Relaxed structures: GeTe

The crystal structure of GeTe was changed from R3m to Pnma, R-3m or Pmmn. The composition was held, and the atoms and the lattice relaxed within each structure's symmetry.

GeTe (R3m), relaxed in rVV10 (our DFT code):
{"group": "R3m", "cell": {"a": 4.271, "c": 11.15}, "sites": [["Ge", "3a", 0, 0, 0.9989], ["Te", "3a", 0, 0, 0.4645]]}

GeTe (Pnma), relaxed in rVV10 (our DFT code):
{"group": "Pnma", "cell": {"a": 12.315, "b": 4.282, "c": 4.419}, "sites": [["Ge", "4c", 0.1378, 0.25, 0.306], ["Te", "4c", 0.1265, 0.75, 0.7453]]}

GeTe (Pnma), relaxed in LDA (CP2K):
{"group": "Pnma", "cell": {"a": 11.763, "b": 4.16, "c": 4.164}, "sites": [["Ge", "4c", 0.1246, 0.25, 0.2626], ["Te", "4c", 0.1249, 0.75, 0.7496]]}

GeTe (R-3m), relaxed in LDA (CP2K):
{"group": "R-3m", "cell": {"a": 3.995, "c": 23.244}, "sites": [["Ge", "6c", 0, 0, 0.129], ["Te", "6c", 0, 0, 0.3988]]}

GeTe (Fm-3m), relaxed in rVV10 (our DFT code):
{"group": "Fm-3m", "cell": {"a": 6.094}, "sites": [["Ge", "4b", 0, 0, 0.5], ["Te", "4a", 0, 0, 0]]}
